Relaxed structures: Pb4SnSe4Te

The amount of Br in Pb4SnSe4Te was varied, by putting it in place of one Se atom (site 3 of 4) in cells of 30 and 10 atoms. In each cell the atoms and the lattice relaxed.

Br substituting for Se (site 3 of 4) in Pb4SnSe4Te (R3m), 8.33% Br, relaxed in PBEsol (VASP):
30
Lattice="-6.5081 3.7574 -0.0566 6.4668 3.686 0.0283 2.0536 -1.1857 -18.1331" pbc="T T T"
Pb -4.454 2.572 -18.059
Pb -0.126 2.545 -18.032
Pb 4.2 2.523 -18.004
Se -0.115 0.066 -16.253
Se -2.295 3.792 -16.286
Se 2.035 3.777 -16.258
Pb -2.258 1.304 -14.526
Pb 2.07 1.28 -14.477
Pb -0.115 5.011 -14.505
Se -4.414 2.548 -12.716
Se -0.11 2.524 -12.685
Se 4.226 2.519 -12.657
Pb 1.958 3.685 -10.952
Pb -2.253 3.905 -10.98
Pb 0.043 -0.025 -10.948
Br -2.224 1.284 -9.099
Se 2.101 1.263 -9.064
Se -0.084 4.993 -9.093
Pb 4.264 2.355 -7.188
Pb -4.496 2.596 -7.249
Pb 0.051 2.573 -7.216
Se -0.036 0.021 -5.472
Se -2.213 3.739 -5.504
Se 2.122 3.733 -5.475
Sn 2.132 1.243 -3.77
Sn -2.195 1.267 -3.776
Sn -0.052 4.976 -3.798
Te -4.353 2.513 -1.945
Te -0.029 2.487 -1.917
Te 4.298 2.468 -1.889

Br substituting for Se (site 3 of 4) in Pb4SnSe4Te (R3m), 25% Br, relaxed in PBEsol (VASP):
10
Lattice="-4.264 0.0274 -0.0245 -2.1557 3.6791 -0.0245 2.0359 -1.1755 -19.057" pbc="T T T"
Pb -4.382 2.53 -18.965
Se -0.094 0.054 -17.117
Pb -2.226 1.285 -15.357
Se -4.352 2.513 -13.404
Pb -0.068 0.039 -11.707
Br -2.192 1.265 -9.56
Pb -4.315 2.491 -7.39
Se -0.032 0.018 -5.705
Sn -2.158 1.246 -3.853
Te -4.293 2.479 -2.026
